Relaxed structures: Pb4SnSSe4

In Pb4SnSSe4, every Pb atom was replaced by Mg, Zn, Ge or Cd. Each began in the structure of Pb4SnSSe4, and the atoms and the lattice relaxed within its symmetry.

Pb4SnSSe4 (R3m), relaxed in PBEsol (our DFT code):
{"group": "R3m", "cell": {"a": 4.264, "c": 52.226}, "sites": [["Pb", "3a", 0, 0, 0.2013], ["Pb", "3a", 0, 0, 0.3979], ["Pb", "3a", 0, 0, 0.6031], ["Pb", "3a", 0, 0, 0.7996], ["S", "3a", 0, 0, 0.3017], ["Se", "3a", 0, 0, 0.0988], ["Se", "3a", 0, 0, 0.5006], ["Se", "3a", 0, 0, 0.6969], ["Se", "3a", 0, 0, 0.9023], ["Sn", "3a", 0, 0, 0.9978]]}

Pb4SnSSe4 (R3m), relaxed in BEEF-vdW (VASP):
{"group": "R3m", "cell": {"a": 4.385, "c": 53.857}, "sites": [["Pb", "3a", 0, 0, 0.2006], ["Pb", "3a", 0, 0, 0.3974], ["Pb", "3a", 0, 0, 0.6022], ["Pb", "3a", 0, 0, 0.799], ["S", "3a", 0, 0, 0.3021], ["Se", "3a", 0, 0, 0.0995], ["Se", "3a", 0, 0, 0.5011], ["Se", "3a", 0, 0, 0.6978], ["Se", "3a", 0, 0, 0.9027], ["Sn", "3a", 0, 0, 0.9973]]}

Pb4SnSSe4 (R3m), relaxed in revPBE0 (our DFT code):
{"group": "R3m", "cell": {"a": 4.342, "c": 53.236}, "sites": [["Pb", "3a", 0, 0, 0.2], ["Pb", "3a", 0, 0, 0.3968], ["Pb", "3a", 0, 0, 0.6015], ["Pb", "3a", 0, 0, 0.7984], ["S", "3a", 0, 0, 0.699], ["Se", "3a", 0, 0, 0.0983], ["Se", "3a", 0, 0, 0.3032], ["Se", "3a", 0, 0, 0.4998], ["Se", "3a", 0, 0, 0.9014], ["Sn", "3a", 0, 0, 0.0016]]}

Pb4SnSSe4 (R3m), relaxed in LDA (SIESTA):
{"group": "R3m", "cell": {"a": 4.253, "c": 52.042}, "sites": [["Pb", "3a", 0, 0, 0.2003], ["Pb", "3a", 0, 0, 0.3968], ["Pb", "3a", 0, 0, 0.602], ["Pb", "3a", 0, 0, 0.7986], ["S", "3a", 0, 0, 0.6985], ["Se", "3a", 0, 0, 0.0977], ["Se", "3a", 0, 0, 0.3031], ["Se", "3a", 0, 0, 0.4995], ["Se", "3a", 0, 0, 0.9012], ["Sn", "3a", 0, 0, 0.0023]]}

Mg4SnSSe4 (R3m), relaxed in r2SCAN (our DFT code):
{"group": "R3m", "cell": {"a": 3.908, "c": 48.465}, "sites": [["Mg", "3a", 0, 0, 0.1998], ["Mg", "3a", 0, 0, 0.4034], ["Mg", "3a", 0, 0, 0.5981], ["Mg", "3a", 0, 0, 0.8016], ["S", "3a", 0, 0, 0.2934], ["Se", "3a", 0, 0, 0.1021], ["Se", "3a", 0, 0, 0.5003], ["Se", "3a", 0, 0, 0.7046], ["Se", "3a", 0, 0, 0.8985], ["Sn", "3a", 0, 0, 0.9981]]}

Mg4SnSSe4 (R3m), relaxed in HSE06 (our DFT code):
{"group": "R3m", "cell": {"a": 3.905, "c": 48.361}, "sites": [["Mg", "3a", 0, 0, 0.1984], ["Mg", "3a", 0, 0, 0.4019], ["Mg", "3a", 0, 0, 0.5966], ["Mg", "3a", 0, 0, 0.8002], ["S", "3a", 0, 0, 0.7065], ["Se", "3a", 0, 0, 0.1015], ["Se", "3a", 0, 0, 0.2955], ["Se", "3a", 0, 0, 0.4997], ["Se", "3a", 0, 0, 0.8979], ["Sn", "3a", 0, 0, 0.0019]]}

Zn4SnSSe4 (R3m), unstable to distortion according to a learned potential, relaxed in r2SCAN (our DFT code):
{"group": "R3m", "cell": {"a": 3.818, "c": 47.114}, "sites": [["S", "3a", 0, 0, 0.292], ["Se", "3a", 0, 0, 0.1008], ["Se", "3a", 0, 0, 0.4993], ["Se", "3a", 0, 0, 0.7039], ["Se", "3a", 0, 0, 0.8977], ["Sn", "3a", 0, 0, 0.9983], ["Zn", "3a", 0, 0, 0.2007], ["Zn", "3a", 0, 0, 0.4057], ["Zn", "3a", 0, 0, 0.5981], ["Zn", "3a", 0, 0, 0.8035]]}

Cd4SnSSe4 (R3m), relaxed in BEEF-vdW (VASP):
{"group": "R3m", "cell": {"a": 4.114, "c": 50.206}, "sites": [["Cd", "3a", 0, 0, 0.2004], ["Cd", "3a", 0, 0, 0.4015], ["Cd", "3a", 0, 0, 0.5998], ["Cd", "3a", 0, 0, 0.801], ["S", "3a", 0, 0, 0.2972], ["Se", "3a", 0, 0, 0.1003], ["Se", "3a", 0, 0, 0.5004], ["Se", "3a", 0, 0, 0.7011], ["Se", "3a", 0, 0, 0.9005], ["Sn", "3a", 0, 0, 0.9979]]}

Cd4SnSSe4 (R3m), relaxed in r2SCAN (our DFT code):
{"group": "R3m", "cell": {"a": 4.04, "c": 49.309}, "sites": [["Cd", "3a", 0, 0, 0.199], ["Cd", "3a", 0, 0, 0.4004], ["Cd", "3a", 0, 0, 0.5984], ["Cd", "3a", 0, 0, 0.7997], ["S", "3a", 0, 0, 0.7031], ["Se", "3a", 0, 0, 0.0997], ["Se", "3a", 0, 0, 0.2986], ["Se", "3a", 0, 0, 0.4996], ["Se", "3a", 0, 0, 0.8995], ["Sn", "3a", 0, 0, 0.002]]}

Cd4SnSSe4 (R3m), relaxed in HSE06 (our DFT code):
{"group": "R3m", "cell": {"a": 4.043, "c": 49.292}, "sites": [["Cd", "3a", 0, 0, 0.2005], ["Cd", "3a", 0, 0, 0.4015], ["Cd", "3a", 0, 0, 0.5999], ["Cd", "3a", 0, 0, 0.801], ["S", "3a", 0, 0, 0.2967], ["Se", "3a", 0, 0, 0.1006], ["Se", "3a", 0, 0, 0.5003], ["Se", "3a", 0, 0, 0.7016], ["Se", "3a", 0, 0, 0.9001], ["Sn", "3a", 0, 0, 0.998]]}

Cd4SnSSe4 (R3m), relaxed in LDA (SIESTA):
{"group": "R3m", "cell": {"a": 3.965, "c": 48.082}, "sites": [["Cd", "3a", 0, 0, 0.2003], ["Cd", "3a", 0, 0, 0.4018], ["Cd", "3a", 0, 0, 0.5997], ["Cd", "3a", 0, 0, 0.8012], ["S", "3a", 0, 0, 0.2961], ["Se", "3a", 0, 0, 0.1006], ["Se", "3a", 0, 0, 0.5004], ["Se", "3a", 0, 0, 0.702], ["Se", "3a", 0, 0, 0.9002], ["Sn", "3a", 0, 0, 0.9977]]}

Cd4SnSSe4 (R3m), held on the lattice of Pb4SnSSe4, relaxed in PBEsol (our DFT code):
{"group": "R3m", "cell": {"a": 4.262, "c": 52.212}, "sites": [["Cd", "3a", 0, 0, 0.2067], ["Cd", "3a", 0, 0, 0.4073], ["Cd", "3a", 0, 0, 0.606], ["Cd", "3a", 0, 0, 0.807], ["S", "3a", 0, 0, 0.6964], ["Se", "3a", 0, 0, 0.0934], ["Se", "3a", 0, 0, 0.292], ["Se", "3a", 0, 0, 0.4932], ["Se", "3a", 0, 0, 0.8931], ["Sn", "3a", 0, 0, 0.0049]]}

Cd4SnSSe4 (R3m), held on the lattice of Pb4SnSSe4, relaxed in r2SCAN (our DFT code):
{"group": "R3m", "cell": {"a": 4.315, "c": 53.088}, "sites": [["Cd", "3a", 0, 0, 0.1918], ["Cd", "3a", 0, 0, 0.3933], ["Cd", "3a", 0, 0, 0.5911], ["Cd", "3a", 0, 0, 0.7924], ["S", "3a", 0, 0, 0.3039], ["Se", "3a", 0, 0, 0.1084], ["Se", "3a", 0, 0, 0.5079], ["Se", "3a", 0, 0, 0.7097], ["Se", "3a", 0, 0, 0.9072], ["Sn", "3a", 0, 0, 0.9941]]}

Cd4SnSSe4 (R3m), held on the lattice of Pb4SnSSe4, relaxed in HSE06 (our DFT code):
{"group": "R3m", "cell": {"a": 4.311, "c": 52.887}, "sites": [["Cd", "3a", 0, 0, 0.2085], ["Cd", "3a", 0, 0, 0.4089], ["Cd", "3a", 0, 0, 0.608], ["Cd", "3a", 0, 0, 0.8086], ["S", "3a", 0, 0, 0.6949], ["Se", "3a", 0, 0, 0.0918], ["Se", "3a", 0, 0, 0.2907], ["Se", "3a", 0, 0, 0.4917], ["Se", "3a", 0, 0, 0.8915], ["Sn", "3a", 0, 0, 0.0054]]}
